Relaxed structures: MgScIrRh

In MgScIrRh, every Rh atom was replaced by Ni, Cu or Pt. Each began in the structure of MgScIrRh, and the atoms and the lattice relaxed within its symmetry.

MgScIrRh (F-43m), relaxed in PBEsol (VASP):
{"group": "F-43m", "cell": {"a": 6.272}, "sites": [["Ir", "4d", 0.25, 0.25, 0.75], ["Mg", "4b", 0, 0, 0.5], ["Rh", "4c", 0.25, 0.25, 0.25], ["Sc", "4a", 0, 0, 0]]}

MgScIrRh (F-43m), relaxed in LDA (ABINIT):
{"group": "F-43m", "cell": {"a": 6.207}, "sites": [["Ir", "4d", 0.25, 0.25, 0.75], ["Mg", "4b", 0, 0, 0.5], ["Rh", "4c", 0.25, 0.25, 0.25], ["Sc", "4a", 0, 0, 0]]}

MgScIrRh (F-43m), relaxed in mBEEF (VASP):
{"group": "F-43m", "cell": {"a": 6.287}, "sites": [["Ir", "4d", 0.25, 0.25, 0.75], ["Mg", "4b", 0, 0, 0.5], ["Rh", "4c", 0.25, 0.25, 0.25], ["Sc", "4a", 0, 0, 0]]}

MgScIrNi (F-43m), relaxed in LDA (ABINIT):
{"group": "F-43m", "cell": {"a": 6.145}, "sites": [["Ir", "4d", 0.25, 0.25, 0.75], ["Mg", "4b", 0, 0, 0.5], ["Ni", "4c", 0.25, 0.25, 0.25], ["Sc", "4a", 0, 0, 0]]}

MgScIrNi (F-43m), relaxed in mBEEF (VASP):
{"group": "F-43m", "cell": {"a": 6.234}, "sites": [["Ir", "4d", 0.25, 0.25, 0.75], ["Mg", "4b", 0, 0, 0.5], ["Ni", "4c", 0.25, 0.25, 0.25], ["Sc", "4a", 0, 0, 0]]}

MgScIrCu (F-43m), relaxed in PBEsol (VASP):
{"group": "F-43m", "cell": {"a": 6.299}, "sites": [["Cu", "4c", 0.25, 0.25, 0.25], ["Ir", "4d", 0.25, 0.25, 0.75], ["Mg", "4b", 0, 0, 0.5], ["Sc", "4a", 0, 0, 0]]}

MgScIrCu (F-43m), relaxed in LDA (ABINIT):
{"group": "F-43m", "cell": {"a": 6.223}, "sites": [["Cu", "4c", 0.25, 0.25, 0.25], ["Ir", "4d", 0.25, 0.25, 0.75], ["Mg", "4b", 0, 0, 0.5], ["Sc", "4a", 0, 0, 0]]}

MgScIrCu (F-43m), relaxed in mBEEF (VASP):
{"group": "F-43m", "cell": {"a": 6.319}, "sites": [["Cu", "4c", 0.25, 0.25, 0.25], ["Ir", "4d", 0.25, 0.25, 0.75], ["Mg", "4b", 0, 0, 0.5], ["Sc", "4a", 0, 0, 0]]}

MgScIrPt (F-43m), relaxed in PBEsol (VASP):
{"group": "F-43m", "cell": {"a": 6.322}, "sites": [["Ir", "4d", 0.25, 0.25, 0.75], ["Mg", "4b", 0, 0, 0.5], ["Pt", "4c", 0.25, 0.25, 0.25], ["Sc", "4a", 0, 0, 0]]}

MgScIrPt (F-43m), relaxed in LDA (ABINIT):
{"group": "F-43m", "cell": {"a": 6.261}, "sites": [["Ir", "4d", 0.25, 0.25, 0.75], ["Mg", "4b", 0, 0, 0.5], ["Pt", "4c", 0.25, 0.25, 0.25], ["Sc", "4a", 0, 0, 0]]}

MgScIrPt (F-43m), relaxed in mBEEF (VASP):
{"group": "F-43m", "cell": {"a": 6.323}, "sites": [["Ir", "4d", 0.25, 0.25, 0.75], ["Mg", "4b", 0, 0, 0.5], ["Pt", "4c", 0.25, 0.25, 0.25], ["Sc", "4a", 0, 0, 0]]}

MgScIrNi (F-43m), held on the lattice of MgScIrRh, spin-polarized, relaxed in r2SCAN (VASP):
{"group": "F-43m", "cell": {"a": 6.308}, "sites": [["Ir", "4d", 0.25, 0.25, 0.75], ["Mg", "4b", 0, 0, 0.5], ["Ni", "4c", 0.25, 0.25, 0.25], ["Sc", "4a", 0, 0, 0]]}

MgScIrNi (F-43m), held on the lattice of MgScIrRh, spin-polarized, relaxed in PBEsol (VASP):
{"group": "F-43m", "cell": {"a": 6.272}, "sites": [["Ir", "4d", 0.25, 0.25, 0.75], ["Mg", "4b", 0, 0, 0.5], ["Ni", "4c", 0.25, 0.25, 0.25], ["Sc", "4a", 0, 0, 0]]}

MgScIrNi (F-43m), held on the lattice of MgScIrRh, spin-polarized, relaxed in LDA (ABINIT):
{"group": "F-43m", "cell": {"a": 6.207}, "sites": [["Ir", "4d", 0.25, 0.25, 0.75], ["Mg", "4b", 0, 0, 0.5], ["Ni", "4c", 0.25, 0.25, 0.25], ["Sc", "4a", 0, 0, 0]]}

MgScIrNi (F-43m), held on the lattice of MgScIrRh, spin-polarized, relaxed in mBEEF (VASP):
{"group": "F-43m", "cell": {"a": 6.287}, "sites": [["Ir", "4d", 0.25, 0.25, 0.75], ["Mg", "4b", 0, 0, 0.5], ["Ni", "4c", 0.25, 0.25, 0.25], ["Sc", "4a", 0, 0, 0]]}
